Relaxed structures: In4AlAsSb4

In In4AlAsSb4, every Sb atom was replaced by P or Bi. Each began in the structure of In4AlAsSb4, and the atoms and the lattice relaxed within its symmetry.

In4AlAsSb4 (R3m), relaxed in SOGGA (VASP):
{"group": "R3m", "cell": {"a": 4.487, "c": 54.877}, "sites": [["Al", "3a", 0, 0, 0.0003], ["As", "3a", 0, 0, 0.1497], ["In", "3a", 0, 0, 0.1975], ["In", "3a", 0, 0, 0.3995], ["In", "3a", 0, 0, 0.6002], ["In", "3a", 0, 0, 0.8025], ["Sb", "3a", 0, 0, 0.3482], ["Sb", "3a", 0, 0, 0.5492], ["Sb", "3a", 0, 0, 0.7511], ["Sb", "3a", 0, 0, 0.9518]]}

In4AlAsP4 (R3m), relaxed in SOGGA (VASP):
{"group": "R3m", "cell": {"a": 4.113, "c": 50.443}, "sites": [["Al", "3a", 0, 0, 0], ["As", "3a", 0, 0, 0.1505], ["In", "3a", 0, 0, 0.2023], ["In", "3a", 0, 0, 0.3969], ["In", "3a", 0, 0, 0.6029], ["In", "3a", 0, 0, 0.7976], ["P", "3a", 0, 0, 0.3463], ["P", "3a", 0, 0, 0.5527], ["P", "3a", 0, 0, 0.7475], ["P", "3a", 0, 0, 0.9533]]}

In4AlAsBi4 (R3m), relaxed in PBEsol (our DFT code):
{"group": "R3m", "cell": {"a": 4.614, "c": 56.453}, "sites": [["Al", "3a", 0, 0, 0.9994], ["As", "3a", 0, 0, 0.8507], ["Bi", "3a", 0, 0, 0.0482], ["Bi", "3a", 0, 0, 0.248], ["Bi", "3a", 0, 0, 0.4515], ["Bi", "3a", 0, 0, 0.6515], ["In", "3a", 0, 0, 0.1964], ["In", "3a", 0, 0, 0.4004], ["In", "3a", 0, 0, 0.5999], ["In", "3a", 0, 0, 0.8039]]}

In4AlAsBi4 (R3m), relaxed in SOGGA (VASP):
{"group": "R3m", "cell": {"a": 4.596, "c": 56.258}, "sites": [["Al", "3a", 0, 0, 0.9994], ["As", "3a", 0, 0, 0.8508], ["Bi", "3a", 0, 0, 0.0481], ["Bi", "3a", 0, 0, 0.2479], ["Bi", "3a", 0, 0, 0.4515], ["Bi", "3a", 0, 0, 0.6515], ["In", "3a", 0, 0, 0.1963], ["In", "3a", 0, 0, 0.4004], ["In", "3a", 0, 0, 0.5999], ["In", "3a", 0, 0, 0.804]]}

In4AlAsBi4 (R3m), held on the lattice of In4AlAsSb4, relaxed in r2SCAN (our DFT code):
{"group": "R3m", "cell": {"a": 4.522, "c": 55.335}, "sites": [["Al", "3a", 0, 0, 0.0006], ["As", "3a", 0, 0, 0.1491], ["Bi", "3a", 0, 0, 0.3484], ["Bi", "3a", 0, 0, 0.5485], ["Bi", "3a", 0, 0, 0.7522], ["Bi", "3a", 0, 0, 0.9519], ["In", "3a", 0, 0, 0.1961], ["In", "3a", 0, 0, 0.4], ["In", "3a", 0, 0, 0.5996], ["In", "3a", 0, 0, 0.8037]]}

In4AlAsBi4 (R3m), held on the lattice of In4AlAsSb4, relaxed in PBEsol (our DFT code):
{"group": "R3m", "cell": {"a": 4.501, "c": 55.052}, "sites": [["Al", "3a", 0, 0, 0.0008], ["As", "3a", 0, 0, 0.1488], ["Bi", "3a", 0, 0, 0.3484], ["Bi", "3a", 0, 0, 0.5485], ["Bi", "3a", 0, 0, 0.7522], ["Bi", "3a", 0, 0, 0.952], ["In", "3a", 0, 0, 0.1959], ["In", "3a", 0, 0, 0.3999], ["In", "3a", 0, 0, 0.5996], ["In", "3a", 0, 0, 0.8038]]}

In4AlAsBi4 (R3m), held on the lattice of In4AlAsSb4, relaxed in SOGGA (VASP):
{"group": "R3m", "cell": {"a": 4.487, "c": 54.878}, "sites": [["Al", "3a", 0, 0, 0.0008], ["As", "3a", 0, 0, 0.1488], ["Bi", "3a", 0, 0, 0.3484], ["Bi", "3a", 0, 0, 0.5485], ["Bi", "3a", 0, 0, 0.7523], ["Bi", "3a", 0, 0, 0.9521], ["In", "3a", 0, 0, 0.1959], ["In", "3a", 0, 0, 0.3999], ["In", "3a", 0, 0, 0.5996], ["In", "3a", 0, 0, 0.8039]]}
